Relaxed structures: Ti4MoRu3

In Ti4MoRu3, one Ti atom in 16 (next to 8 Ru) was replaced by Nb or Hf. All runs used one cell of 32 atoms, in which the atoms and the lattice relaxed.

Ti4MoRu3 (P4/mmm), relaxed in r2SCAN+D3(BJ):
{"group": "P4/mmm", "cell": {"a": 3.06, "c": 12.394}, "sites": [["Mo", "1c", 0.5, 0.5, 0], ["Ru", "1d", 0.5, 0.5, 0.5], ["Ru", "2h", 0.5, 0.5, 0.2549], ["Ti", "2g", 0, 0, 0.1293], ["Ti", "2g", 0, 0, 0.3762]]}

Ti4MoRu3 (P4/mmm), relaxed in HSEsol:
{"group": "P4/mmm", "cell": {"a": 3.04, "c": 12.337}, "sites": [["Mo", "1c", 0.5, 0.5, 0], ["Ru", "1d", 0.5, 0.5, 0.5], ["Ru", "2h", 0.5, 0.5, 0.2555], ["Ti", "2g", 0, 0, 0.1295], ["Ti", "2g", 0, 0, 0.3763]]}

Ti4MoRu3 (P4/mmm), relaxed in HSE06:
{"group": "P4/mmm", "cell": {"a": 3.062, "c": 12.437}, "sites": [["Mo", "1c", 0.5, 0.5, 0], ["Ru", "1d", 0.5, 0.5, 0.5], ["Ru", "2h", 0.5, 0.5, 0.2557], ["Ti", "2g", 0, 0, 0.1298], ["Ti", "2g", 0, 0, 0.3764]]}

Nb substituting for Ti (next to 8 Ru) in Ti4MoRu3 (P4/mmm), 1 in 16, relaxed in r2SCAN:
{"group": "I4mm", "cell": {"a": 6.166, "c": 24.958}, "sites": [["Mo", "8c", 0.2499, 0.2499, 0.4999], ["Nb", "2a", 0, 0, 0.1879], ["Ru", "8c", 0.2489, 0.2489, 0.6273], ["Ru", "8c", 0.2491, 0.2491, 0.7503], ["Ru", "8c", 0.2499, 0.2499, 0.8725], ["Ti", "2a", 0, 0, 0.063], ["Ti", "2a", 0, 0, 0.3132], ["Ti", "2a", 0, 0, 0.4359], ["Ti", "2a", 0, 0, 0.5638], ["Ti", "2a", 0, 0, 0.6882], ["Ti", "2a", 0, 0, 0.8126], ["Ti", "2a", 0, 0, 0.9356], ["Ti", "4b", 0, 0.5, 0.0638], ["Ti", "4b", 0, 0.5, 0.188], ["Ti", "4b", 0, 0.5, 0.3126], ["Ti", "4b", 0, 0.5, 0.4357]]}

Nb substituting for Ti (next to 8 Ru) in Ti4MoRu3 (P4/mmm), 1 in 16, relaxed in PBEsol:
{"group": "I4mm", "cell": {"a": 6.124, "c": 24.772}, "sites": [["Mo", "8c", 0.2499, 0.2499, 0.4998], ["Nb", "2a", 0, 0, 0.1879], ["Ru", "8c", 0.2487, 0.2487, 0.627], ["Ru", "8c", 0.249, 0.249, 0.7504], ["Ru", "8c", 0.2499, 0.2499, 0.8728], ["Ti", "2a", 0, 0, 0.0629], ["Ti", "2a", 0, 0, 0.3132], ["Ti", "2a", 0, 0, 0.436], ["Ti", "2a", 0, 0, 0.5636], ["Ti", "2a", 0, 0, 0.6881], ["Ti", "2a", 0, 0, 0.8127], ["Ti", "2a", 0, 0, 0.9358], ["Ti", "4b", 0, 0.5, 0.0636], ["Ti", "4b", 0, 0.5, 0.188], ["Ti", "4b", 0, 0.5, 0.3126], ["Ti", "4b", 0, 0.5, 0.4359]]}

Nb substituting for Ti (next to 8 Ru) in Ti4MoRu3 (P4/mmm), 1 in 16, relaxed in r2SCAN+D3(BJ):
{"group": "I4mm", "cell": {"a": 6.135, "c": 24.823}, "sites": [["Mo", "8c", 0.2499, 0.2499, 0.4999], ["Nb", "2a", 0, 0, 0.1878], ["Ru", "8c", 0.2488, 0.2488, 0.6271], ["Ru", "8c", 0.249, 0.249, 0.7503], ["Ru", "8c", 0.2499, 0.2499, 0.8726], ["Ti", "2a", 0, 0, 0.0629], ["Ti", "2a", 0, 0, 0.3133], ["Ti", "2a", 0, 0, 0.4359], ["Ti", "2a", 0, 0, 0.5638], ["Ti", "2a", 0, 0, 0.6881], ["Ti", "2a", 0, 0, 0.8127], ["Ti", "2a", 0, 0, 0.9357], ["Ti", "4b", 0, 0.5, 0.0637], ["Ti", "4b", 0, 0.5, 0.188], ["Ti", "4b", 0, 0.5, 0.3126], ["Ti", "4b", 0, 0.5, 0.4358]]}

Nb substituting for Ti (next to 8 Ru) in Ti4MoRu3 (P4/mmm), 1 in 16, relaxed in HSEsol:
{"group": "I4mm", "cell": {"a": 6.096, "c": 24.701}, "sites": [["Mo", "8c", 0.2499, 0.2499, 0.4999], ["Nb", "2a", 0, 0, 0.1877], ["Ru", "8c", 0.2491, 0.2491, 0.6276], ["Ru", "8c", 0.2493, 0.2493, 0.7503], ["Ru", "8c", 0.2499, 0.2499, 0.8722], ["Ti", "2a", 0, 0, 0.0627], ["Ti", "2a", 0, 0, 0.3134], ["Ti", "2a", 0, 0, 0.4361], ["Ti", "2a", 0, 0, 0.5638], ["Ti", "2a", 0, 0, 0.6881], ["Ti", "2a", 0, 0, 0.8126], ["Ti", "2a", 0, 0, 0.9357], ["Ti", "4b", 0, 0.5, 0.0636], ["Ti", "4b", 0, 0.5, 0.1879], ["Ti", "4b", 0, 0.5, 0.3127], ["Ti", "4b", 0, 0.5, 0.4358]]}

Nb substituting for Ti (next to 8 Ru) in Ti4MoRu3 (P4/mmm), 1 in 16, relaxed in HSE06:
{"group": "I4mm", "cell": {"a": 6.14, "c": 24.887}, "sites": [["Mo", "8c", 0.2499, 0.2499, 0.4999], ["Nb", "2a", 0, 0, 0.1878], ["Ru", "8c", 0.2492, 0.2492, 0.6277], ["Ru", "8c", 0.2494, 0.2494, 0.7502], ["Ru", "8c", 0.2499, 0.2499, 0.8721], ["Ti", "2a", 0, 0, 0.0627], ["Ti", "2a", 0, 0, 0.3133], ["Ti", "2a", 0, 0, 0.436], ["Ti", "2a", 0, 0, 0.5638], ["Ti", "2a", 0, 0, 0.6881], ["Ti", "2a", 0, 0, 0.8126], ["Ti", "2a", 0, 0, 0.9356], ["Ti", "4b", 0, 0.5, 0.0636], ["Ti", "4b", 0, 0.5, 0.188], ["Ti", "4b", 0, 0.5, 0.3126], ["Ti", "4b", 0, 0.5, 0.4358]]}

Hf substituting for Ti (next to 8 Ru) in Ti4MoRu3 (P4/mmm), 1 in 16, relaxed in r2SCAN:
{"group": "I4mm", "cell": {"a": 6.176, "c": 24.996}, "sites": [["Hf", "2a", 0, 0, 0.1882], ["Mo", "8c", 0.2499, 0.2499, 0.9997], ["Ru", "8c", 0.2466, 0.2466, 0.6264], ["Ru", "8c", 0.2469, 0.2469, 0.7511], ["Ru", "8c", 0.2499, 0.2499, 0.3729], ["Ti", "2a", 0, 0, 0.0634], ["Ti", "2a", 0, 0, 0.3132], ["Ti", "2a", 0, 0, 0.4356], ["Ti", "2a", 0, 0, 0.5643], ["Ti", "2a", 0, 0, 0.6881], ["Ti", "2a", 0, 0, 0.8123], ["Ti", "2a", 0, 0, 0.9352], ["Ti", "4b", 0, 0.5, 0.0641], ["Ti", "4b", 0, 0.5, 0.188], ["Ti", "4b", 0, 0.5, 0.3124], ["Ti", "4b", 0, 0.5, 0.4353]]}

Hf substituting for Ti (next to 8 Ru) in Ti4MoRu3 (P4/mmm), 1 in 16, relaxed in PBEsol:
{"group": "I4mm", "cell": {"a": 6.135, "c": 24.797}, "sites": [["Hf", "2a", 0, 0, 0.1882], ["Mo", "8c", 0.2499, 0.2499, 0.9996], ["Ru", "8c", 0.2465, 0.2465, 0.6261], ["Ru", "8c", 0.2467, 0.2467, 0.7511], ["Ru", "8c", 0.2499, 0.2499, 0.3731], ["Ti", "2a", 0, 0, 0.0632], ["Ti", "2a", 0, 0, 0.3133], ["Ti", "2a", 0, 0, 0.4359], ["Ti", "2a", 0, 0, 0.564], ["Ti", "2a", 0, 0, 0.6881], ["Ti", "2a", 0, 0, 0.8124], ["Ti", "2a", 0, 0, 0.9355], ["Ti", "4b", 0, 0.5, 0.0638], ["Ti", "4b", 0, 0.5, 0.188], ["Ti", "4b", 0, 0.5, 0.3125], ["Ti", "4b", 0, 0.5, 0.4356]]}

Hf substituting for Ti (next to 8 Ru) in Ti4MoRu3 (P4/mmm), 1 in 16, relaxed in r2SCAN+D3(BJ):
{"group": "I4mm", "cell": {"a": 6.145, "c": 24.857}, "sites": [["Hf", "2a", 0, 0, 0.1882], ["Mo", "8c", 0.2499, 0.2499, 0.9997], ["Ru", "8c", 0.2466, 0.2466, 0.6263], ["Ru", "8c", 0.2469, 0.2469, 0.7511], ["Ru", "8c", 0.2499, 0.2499, 0.373], ["Ti", "2a", 0, 0, 0.0633], ["Ti", "2a", 0, 0, 0.3132], ["Ti", "2a", 0, 0, 0.4357], ["Ti", "2a", 0, 0, 0.5641], ["Ti", "2a", 0, 0, 0.6881], ["Ti", "2a", 0, 0, 0.8124], ["Ti", "2a", 0, 0, 0.9353], ["Ti", "4b", 0, 0.5, 0.0639], ["Ti", "4b", 0, 0.5, 0.188], ["Ti", "4b", 0, 0.5, 0.3125], ["Ti", "4b", 0, 0.5, 0.4354]]}

Hf substituting for Ti (next to 8 Ru) in Ti4MoRu3 (P4/mmm), 1 in 16, relaxed in HSEsol:
{"group": "I4mm", "cell": {"a": 6.107, "c": 24.735}, "sites": [["Hf", "2a", 0, 0, 0.1882], ["Mo", "8c", 0.2499, 0.2499, 0.9997], ["Ru", "8c", 0.2465, 0.2465, 0.6266], ["Ru", "8c", 0.2467, 0.2467, 0.7511], ["Ru", "8c", 0.2499, 0.2499, 0.3727], ["Ti", "2a", 0, 0, 0.0632], ["Ti", "2a", 0, 0, 0.3133], ["Ti", "2a", 0, 0, 0.4358], ["Ti", "2a", 0, 0, 0.5644], ["Ti", "2a", 0, 0, 0.6881], ["Ti", "2a", 0, 0, 0.8123], ["Ti", "2a", 0, 0, 0.9353], ["Ti", "4b", 0, 0.5, 0.064], ["Ti", "4b", 0, 0.5, 0.188], ["Ti", "4b", 0, 0.5, 0.3125], ["Ti", "4b", 0, 0.5, 0.4354]]}

Hf substituting for Ti (next to 8 Ru) in Ti4MoRu3 (P4/mmm), 1 in 16, relaxed in HSE06:
{"group": "I4mm", "cell": {"a": 6.15, "c": 24.936}, "sites": [["Hf", "2a", 0, 0, 0.1882], ["Mo", "8c", 0.2499, 0.2499, 0.9997], ["Ru", "8c", 0.2464, 0.2464, 0.6267], ["Ru", "8c", 0.2467, 0.2467, 0.7511], ["Ru", "8c", 0.2499, 0.2499, 0.3725], ["Ti", "2a", 0, 0, 0.0633], ["Ti", "2a", 0, 0, 0.3133], ["Ti", "2a", 0, 0, 0.4357], ["Ti", "2a", 0, 0, 0.5645], ["Ti", "2a", 0, 0, 0.6882], ["Ti", "2a", 0, 0, 0.8123], ["Ti", "2a", 0, 0, 0.9351], ["Ti", "4b", 0, 0.5, 0.0641], ["Ti", "4b", 0, 0.5, 0.188], ["Ti", "4b", 0, 0.5, 0.3124], ["Ti", "4b", 0, 0.5, 0.4353]]}
